Crystal record: Pd2PtTeS4Se (P1)

This crystal was built from Pt3TeS4Se (R3; itself made from PtS2 by substitution) by replacing 66.7% of the Pt by Pd in an ordered pattern.

The geometry is from r2SCAN+D3(BJ) (our DFT code, 500 eV cutoff). Values from rVV10 (our DFT code) follow a separate relaxation.

Computing times, on virtual CPUs of a shared AMD EPYC server
Method | k-points | One run
r2SCAN+D3(BJ) (our DFT code) | 6×6×6 | 3.3 min on 1 CPU
rVV10 (our DFT code) | 6×6×6 | 2.3 min on 1 CPU
r2SCAN+rVV10 (VASP) | 6×6×6 | not given
HSE06+D3(BJ) (VASP) | 3×3×3 | not given
PBEsol+DMFT (w2dynamics) | 6×6×6 | not given
One run is the wall time to compute the 9-atom cell from scratch, at fixed geometry with those k-points, plus any analysis of its bands, orbitals and charges, which differs between methods. DMFT's k-points and times are for primitive cells, which can have fewer atoms, and one run covers its bands and all the iterations of its loop.

The formation energy's elemental references include the S8 molecule. The density of states is a broadened average over interpolated bands, and can be 20% or more from the value at the Fermi level itself.

The crystal is triclinic (P1). Its primitive cell in fractional coordinates:
a, b, c = 6.13, 6.12, 6.135 Å; α, β, γ = 62.49°, 62.4°, 62.49°
S 0.4279 0.0804 0.7451
S 0.0749 0.7453 0.432
S 0.9242 0.9229 0.9219
S 0.7503 0.4292 0.0744
Se 0.245 0.2448 0.2461
Te 0.5676 0.5694 0.5716
Pd 0.3277 0.6736 0.0095
Pd 0.6742 0.0082 0.3262
Pt 0.0082 0.3262 0.6732

Property | r2SCAN+D3(BJ) | rVV10
Formation energy (eV/atom) | −0.361 | −0.324
Volume per atom (Å³) | 19.08 | 20.19
Bulk modulus (GPa) | n/a | 58
Density of states within 0.4 eV of E_F (states/eV per atom) | 0.33 | 0.39
Shear modulus (GPa) | n/a | 29

It has no band gap in r2SCAN+D3(BJ), and the states at the Fermi level are mainly S p and Pd d. Dynamical mean-field theory (PBEsol+DMFT in w2dynamics; U = 5.1 eV and J = 0.7 eV on Pd d; a static U of 3 eV on S p and 3 eV on Se p and 2 eV on Te p) describes the paramagnet at 600 K. Such results depend on U and J, and some true Mott insulators stay metals. The paramagnet is a Fermi liquid. It has a mass enhancement of 1.0 and no large unscreened d moment.

At 0 K, r2SCAN+D3(BJ) finds no imaginary vibration at the zone centre. Its r2SCAN+D3(BJ) energy of mixing from Pt3TeS4Se and Pd3TeS4Se in the R3 structure is +4 meV/atom.